Magnetic moments of GdFe4As12 (Im-3)

The starting structure is that of LaFe4As12 (Im-3), with La replaced by Gd.

VASP relaxed the atoms and the lattice in PBE+U, with PBE PAW potentials (Fe_pv, As, Gd), a 520 eV cutoff, Gaussian smearing of 0.1 eV, U = 6 eV on Gd f and 5×5×5 k-points along the computed cell's own vectors. The spins are collinear and spin–orbit coupling is left out, so no moment has an orbital part. An atom's moment is the part within a sphere round it, so the atoms' moments needn't add up to the cell's.

Computing times, on virtual CPUs of a shared Intel Xeon server
Method | k-points | Work | Runs | Total CPU time
PBE+U (VASP) | 5×5×5 | 1 cell of 17 atoms, relaxed | 3 | 3.3 h
A total includes any relaxation, mostly from another method's geometry, and further runs for band edges, spin states, other properties or references, whose cells and meshes can differ.

The PBE+U formation energy is against the pure elements, each relaxed by the same method, and has no fitted corrections. In a test on known compounds, such values lay typically 0.05 eV per atom from measured enthalpies, and over 0.18 in one case of ten. It doesn't show whether the crystal is stable against other compounds.

Property | Method and value
Net spin moment of the 17-atom cell | PBE+U gives 6.05 μB
Formation energy | PBE+U gives −0.361 eV/atom
Volume | PBE+U gives 17.07 Å³ per atom

In PBE+U the state given has antiparallel spins that don't cancel, and no gap or one of under 0.1 eV. Its spins started with sizes of 3 μB on Fe and 7 μB on Gd. The crystal was first relaxed from a start with the spin of Gd opposed to those of the 3d metals, and one other pattern of signs was then tried at that geometry. That ended with much the same moments as the first. An order that wasn't tried may lie lower. The relaxation kept the symmetry of the atoms and their starting spins. Any distortions of under 0.02 Å were then averaged out.

The crystal is cubic, Im-3 (No. 204), with a = 8.342 Å. These and the sites are of the conventional cell, and the computed one has 17 atoms.

Element | Site | Position | Spin moment in PBE+U (μB)
Fe | 8c | 1/4, 1/4, 1/4 | −0.30
As | 24g | 0, 0.1556, 0.3419 | 0.00
Gd | 2a | 0, 0, 0 | 6.92